Crystal record: TaV3B4 (Cm)

TaV3B4 was derived from TaB (Cmcm) by replacing 75% of the Ta by V in an ordered pattern.

How was it computed?
We optimised the atoms and lattice with plane-wave r2SCAN in VASP, keeping the symmetry. We then ran RPA@r2SCAN (VASP) on the result. For comparison we relaxed it with the machine-learned potential PET-MAD-S 1.6.

Computing times, on virtual CPUs of a shared Intel Xeon server
Method | k-points | One run
r2SCAN (VASP) | 8×8×8 | not given
r2SCAN (GPAW) | 8×8×8 | 3 min on 8 CPUs
TASK (VASP) | 8×8×8 | not given
RPA@r2SCAN (VASP) | n/a | not given
PET-MAD-S 1.6 | n/a | under 1 s on 1 CPU
One run is the wall time to compute the 8-atom cell from scratch, at fixed geometry with those k-points, plus any analysis of its bands, orbitals and charges, which differs between methods. The RPA's time for a cell covers about twenty starts of its program, on the primitive cell and several k-meshes, which count as one run.

The RPA's numerical error is about 5 meV per atom in a crystal with a clear gap and 15 in one without, or at times three times that, so it doesn't resolve smaller differences. The density of states is a broadened average over interpolated bands, and can be 20% or more from the value at the Fermi level itself.

Where are the atoms?
The crystal is monoclinic (Cm). Its primitive cell in extended XYZ format, in Å:
8
Lattice="3.1112 0 3.0137 -3.1112 0 3.0137 1.5556 -4.108 0" pbc="T T T"
B -1.554 -0.483 3.761
B 1.557 -0.483 3.773
B 3.087 -3.611 2.26
B 0.021 -3.569 2.26
V 1.555 -2.92 0.756
V 1.555 -2.92 3.765
V -0.001 -1.204 2.26
Ta 0.002 -1.241 5.274

What does the calculation predict?
Property | Method and value
Formation energy (eV/atom) | r2SCAN gives −0.861, RPA@r2SCAN gives −0.819, PET-MAD-S 1.6 gives −0.874
Volume per atom (Å³) | r2SCAN gives 9.63, PET-MAD-S 1.6 gives 9.63
Bulk modulus (GPa) | PET-MAD-S 1.6 gives 249
Density of states within 0.4 eV of E_F (states/eV per atom) | r2SCAN gives 0.30

It has no band gap in r2SCAN, and the states at the Fermi level are mainly V d.

What is known of its stability?
At 0 K, PET-MAD-S 1.6 finds no imaginary vibration in a supercell of 64 atoms. Its r2SCAN energy of mixing from TaB and VB in the Cmcm structure is +39 meV/atom. In RPA@r2SCAN (VASP), at the r2SCAN geometry, this crystal's energy of mixing from TaB and VB in the Cmcm structure is 31.0 meV/atom. Between two structures, the frozen 4f shell of Ta can add up to 5 meV per atom for each 1% by which their volumes differ.